HfTiGe (P4/nbm)

This crystal was derived from Hf2Ge (I4/mcm) by making a 2 + 2 superlattice of Hf and Ti (001) planes.

r2SCAN: meta-GGA DFT (VASP), gave the structure
PBEsol: plane-wave DFT (GPAW), relaxed for itself
PET-OMat-S: machine-learned potential, relaxed for itself
r2SCAN-L: meta-GGA DFT (VASP), at the r2SCAN geometry

Computing times, on virtual CPUs of a shared AMD EPYC server
Method | k-points | One run
r2SCAN (VASP) | 5×5×3 | not given
r2SCAN (GPAW) | 5×5×3 | 33 min on 8 CPUs
PBEsol (GPAW) | 5×5×3 | 4.5 min on 8 CPUs
r2SCAN-L (VASP) | 5×5×3 | not given
PET-OMat-S | n/a | under 1 s on 1 CPU
One run is the wall time to compute the 24-atom cell from scratch, at fixed geometry with those k-points, plus any analysis of its bands, orbitals and charges, which differs between methods.

In a related crystal, the density of states within 0.4 eV of E_F still moved on a denser k-mesh. r2SCAN-L is an orbital-free form of r2SCAN, which takes the density's Laplacian in place of the kinetic energy density. The density of states is a broadened average over interpolated bands, and can be 20% or more from the value at the Fermi level itself. A review of the runs doubts the density of states, as the average over energy may be far from the value at the Fermi level itself, and can even change the other way.

The crystal is tetragonal, P4/nbm (No. 125, origin choice 1), with a = 6.406 Å, c = 10.371 Å. Its sites are Ge 2a (0, 0, 0), 2b (0, 0, 1/2), 4g (0, 0, 0.2405); Ti 8m (0.348, 0.152, 0.1200); Hf 8m (0.156, 0.344, 0.3700).

Method | Formation energy (eV/atom) | Volume per atom (Å³) | Bulk modulus (GPa) | Density of states within 0.4 eV of E_F (states/eV per atom)
r2SCAN | −0.646 | 17.73 | n/a | 0.47
PBEsol | −0.641 | 17.45 | n/a | 0.55
PET-OMat-S | −0.573 | 18.00 | 127 | n/a
r2SCAN-L | n/a | n/a | n/a | 0.53

It has no band gap in r2SCAN, and the states at the Fermi level are mainly Ti d and Hf d.

At 0 K, PET-OMat-S finds no imaginary vibration at the zone centre.